Tetragonal ScGaAl2N4 from first principles

ScGaAl2N4 was derived from InGaAl2N4 (I-4; itself made from InAlN2 by substitution) by replacing In by Sc.

The geometry is from PBEsol (VASP, 520 eV cutoff) under symmetry constraints. Single-point runs followed with G0W0@PBE (VASP). Values from the machine-learned potential PET-OMat-S follow a separate relaxation.

Computing times, on virtual CPUs of a shared Intel Xeon server
Method | k-points | One run
PBEsol (VASP) | 7×7×7 | not given
r2SCAN (GPAW) | 7×7×7 | 5.2 min on 4 CPUs
G0W0@PBE (VASP) | 3×3×3 | not given
PET-OMat-S | n/a | under 1 s on 1 CPU
One run is the wall time to compute the 8-atom cell from scratch, at fixed geometry with those k-points, plus any analysis of its bands, orbitals and charges, which differs between methods.

The G0W0@PBE k-mesh misses a band edge, which was reached by a step of 0.12 eV along the PBEsol bands. For the thermal conductivity, force constants were fitted to randomly displaced supercells, with k-meshes of their own, for the phonons' Boltzmann equation with three-phonon, four-phonon and isotope scattering. The crystal is perfect, ordered and at its 0 K volume, and conduction by electrons is left out. With PBEsol, half of 51 measured crystals came within a fifth and nine in ten within a factor of 1.7, not counting the softest and most anharmonic, for which no value is given. A random alloy can conduct several times less than an ordered one. A learned potential lacks long-range dipole forces, and is typically 10 to 25% from DFT.

Tetragonal, I-4 (No. 82), with a = 4.548 Å, c = 8.964 Å
N 8g (0.227, 0.260, 0.121)
Al 2c (0, 1/2, 1/4), 2a (0, 0, 0)
Ga 2b (0, 0, 1/2)
Sc 2d (1/2, 0, 1/4)

Band gap (eV): PBEsol gives 3.05, G0W0@PBE gives 4.25
Formation energy (eV/atom): PBEsol gives −1.277, PET-OMat-S gives −1.208
Volume per atom (Å³): PBEsol gives 11.59, PET-OMat-S gives 11.88
Mean lattice thermal conductivity at 300 K (W/(m K)): PBEsol gives 46.9, PET-OMat-S gives 40.8

In PBEsol the gap is indirect; the valence edge is mainly N p.

At 0 K, PBEsol finds no imaginary vibration at the zone centre.